Monoclinic SnGe2SiO8 from first principles

The starting structure is that of SnO2 (P4_2/mnm), with 1/2 of the Sn replaced by Ge and 1/4 of the Sn replaced by Si in one ordered arrangement.

Method
We optimised the atoms and lattice with plane-wave LDA in our DFT code, keeping the symmetry. We then ran the hybrid PBE0@PBE (GPAW) on the result. For comparison we relaxed it with the machine-learned potential MACE-MPA-0.

Computing times, on virtual CPUs of a shared Intel Xeon (Granite Rapids) server
Method | k-points | One run
LDA (our DFT code) | 6×6×6 | 87 s on 1 CPU
r2SCAN+D3(BJ) (our DFT code) | 6×6×6 | 2 min on 1 CPU
PBE0@PBE (GPAW) | 3×3×3 | not given
MACE-MPA-0 | n/a | under 1 s on 1 CPU
One run is the wall time to compute the 12-atom cell from scratch, at fixed geometry with those k-points, plus any analysis of its bands, orbitals and charges, which differs between methods.

Properties
Property | Method and value
Band gap (eV) | LDA gives 2.17, PBE0@PBE gives 4.87
Formation energy (eV/atom) | LDA gives −2.240, MACE-MPA-0 gives −1.995
Volume per atom (Å³) | LDA gives 9.37, MACE-MPA-0 gives 9.92
Bulk modulus (GPa) | LDA gives 249, MACE-MPA-0 gives 212
Harmonic-mean electron mass (m_e) | LDA gives 0.284
Harmonic-mean hole mass (m_e) | LDA gives 1.36

In LDA the gap is direct; the valence edge is mainly O p; the conduction edge is mainly O s and Ge s.

Stability
At 0 K, LDA finds no imaginary vibration at the zone centre.

Structure
The crystal is monoclinic (C2/m). Its primitive cell in extended XYZ format, in Å:
12
Lattice="1.9945 -4.8391 0 5.234 0 0 -0.0625 0.0419 4.4386" pbc="T T T"
O 6.113 -4.093 3.749
O 1.052 -0.705 0.689
O 5 -1.798 3.076
O 3.598 -0.86 1.363
O 2.443 -1.636 3.483
O 4.723 -3.162 0.956
O 3.568 -3.937 3.076
O 2.166 -2.999 1.363
Si 3.583 -2.399 2.219
Ge 0.997 -2.42 0
Ge 2.617 0 0
Sn -0.031 0.021 2.219